Relaxed structures: Fe3Ni

Films of Fe3Ni with (111) faces were cut to different thicknesses. Each has the bulk's composition, and bare surfaces. The in-plane lattice was held at the bulk's, and all atoms relaxed.

The (111) surface of Fe3Ni (Pm-3m), 4.1 Å film, spin-polarized, relaxed in PBEsol (VASP):
8
Lattice="4.9262 0 0 -2.4631 4.2662 0 0 0 15.0288" pbc="T T F"
Fe 0 1.417 6.455
Fe -1.236 3.558 6.455
Fe 1.236 3.558 6.455
Ni 2.463 1.422 6.568
Ni 0 2.844 8.461
Fe 1.227 0.709 8.574
Fe 3.699 0.709 8.574
Fe 2.463 2.849 8.574

The (111) surface of Fe3Ni (Pm-3m), 6.1 Å film, spin-polarized, relaxed in PBEsol (VASP):
12
Lattice="4.9262 0 0 -2.4631 4.2662 0 0 0 17.0576" pbc="T T F"
Fe 0 1.433 6.448
Fe -1.222 3.55 6.448
Fe 1.222 3.55 6.448
Ni 2.463 1.422 6.486
Fe 1.232 0.711 8.529
Fe 3.695 0.711 8.529
Ni 0 2.844 8.529
Fe 2.463 2.844 8.529
Ni 0 0 10.571
Fe -1.222 2.138 10.609
Fe 1.222 2.138 10.609
Fe 0 4.256 10.609

The (111) surface of Fe3Ni (Pm-3m), 8.1 Å film, spin-polarized, relaxed in PBEsol (VASP):
16
Lattice="4.9262 0 0 -2.4631 4.2662 0 0 0 19.0864" pbc="T T F"
Fe 0 1.426 6.472
Ni 2.463 1.422 6.516
Fe -1.228 3.553 6.472
Fe 1.228 3.553 6.472
Fe 1.224 0.707 8.547
Fe 3.702 0.707 8.547
Ni 0 2.844 8.484
Fe 2.463 2.853 8.547
Fe -1.224 2.138 10.54
Fe 1.224 2.138 10.54
Fe 0 4.257 10.54
Ni 0 0 10.603
Fe 0 1.418 12.615
Ni 2.463 1.422 12.57
Fe -1.235 3.557 12.615
Fe 1.235 3.557 12.615
